Relaxed structures: CaTe

The outermost plane of Ca on both faces of a (110) film of CaTe was replaced by Mg, Zn or Cd. The film has 8 atoms in its cell. They relaxed, at the in-plane lattice that an earlier step gave it.

A (110) film of CaTe, about 9 Å thick, relaxed in PBEsol (Quantum ESPRESSO):
8
Lattice="4.4529 0 0 0 6.2973 0 0 0 19.6815" pbc="T T F"
Te 2.226 0 6.386
Ca 2.226 3.149 6.787
Ca 0 0 8.513
Te 0 3.149 8.818
Te 2.226 0 10.863
Ca 2.226 3.149 11.169
Ca 0 0 12.895
Te 0 3.149 13.295

A (110) film of CaTe, about 9 Å thick, with Mg for the outermost Ca, relaxed in PBEsol (Quantum ESPRESSO):
8
Lattice="4.4529 0 0 0 6.2973 0 0 0 19.9267" pbc="T T F"
Te 2.226 0 6.549
Mg 2.226 3.149 7.181
Ca 0 0 8.578
Te 0 3.149 8.879
Te 2.226 0 11.047
Ca 2.226 3.149 11.349
Mg 0 0 12.746
Te 0 3.149 13.377

A (110) film of CaTe, about 9 Å thick, with Zn for the outermost Ca, relaxed in PBEsol (Quantum ESPRESSO):
8
Lattice="4.4529 0 0 0 6.2973 0 0 0 19.9267" pbc="T T F"
Te 2.226 0 6.552
Zn 2.226 3.149 7.391
Ca 0 0 8.514
Te 0 3.149 8.855
Te 2.226 0 11.072
Ca 2.226 3.149 11.412
Zn 0 0 12.536
Te 0 3.149 13.375

A (110) film of CaTe, about 9 Å thick, with Cd for the outermost Ca, relaxed in PBEsol (Quantum ESPRESSO):
8
Lattice="4.4529 0 0 0 6.2973 0 0 0 19.9267" pbc="T T F"
Te 2.226 0 6.471
Cd 2.226 3.149 7.193
Ca 0 0 8.497
Te 0 3.149 8.96
Te 2.226 0 10.967
Ca 2.226 3.149 11.43
Cd 0 0 12.734
Te 0 3.149 13.455
